Computed properties of CoRhNi2Cu2 (Pmm2)

CoRhNi2Cu2 was modelled from CoNiCu (Imm2; itself made from Cu by substitution) by making a 1 + 1 superlattice of Co and Rh (001) planes (on the ordered crystal's own axes).

Method
We optimised the atoms and lattice with plane-wave PBEsol in VASP, keeping the symmetry. We then ran r2SCAN (GPAW) and LDA (GPAW) on the result. For comparison we relaxed it with the machine-learned potential PET-OMat-S.

Computing times, on virtual CPUs of a shared server
Method | k-points | One run
PBEsol (VASP) | 14×10×5 | not given
LDA (GPAW) | 14×10×5 | 6.9 min on 8 CPUs
r2SCAN (GPAW) | 14×10×5 | 26 min on 8 CPUs
PET-OMat-S | n/a | under 1 s on 1 CPU
One run is the wall time to compute the 6-atom cell from scratch, at fixed geometry with those k-points, plus any analysis of its bands, orbitals and charges, which differs between methods.

The density of states is a broadened average over interpolated bands, and can be 20% or more from the value at the Fermi level itself. The spins were started parallel, and another order may lie lower.

Structure
data_CoRhNi2Cu2
_symmetry_space_group_name_H-M 'Pmm2'
_symmetry_Int_Tables_number 25
_cell_length_a 2.543
_cell_length_b 3.51
_cell_length_c 7.622
_cell_angle_alpha 90
_cell_angle_beta 90
_cell_angle_gamma 90
loop_
_atom_site_label
_atom_site_fract_x
_atom_site_fract_y
_atom_site_fract_z
Rh1 0.5 0.5 0.1693
Co1 0 0 0.6684
Ni1 0 0 0.3432
Ni2 0.5 0.5 0.8241
Cu1 0 0 0.9894
Cu2 0.5 0.5 0.5056

Stability
At 0 K, PET-OMat-S finds no imaginary vibration in a supercell of 48 atoms. In PBEsol it is unstable against its elements.

Properties
Property | Method and value
Formation energy (eV/atom) | PBEsol gives 0.098, PET-OMat-S gives 0.086
Spin moment per atom (μB) | PBEsol gives 0.60, r2SCAN gives 0.70, LDA gives 0.54
Volume per atom (Å³) | PBEsol gives 11.34, PET-OMat-S gives 11.78
Bulk modulus (GPa) | PET-OMat-S gives 182
Density of states within 0.4 eV of E_F (states/eV per atom) | PBEsol gives 1.22, r2SCAN gives 0.89, LDA gives 1.26

It has no band gap in PBEsol, and the states at the Fermi level are mainly Ni d, Co d and Rh d.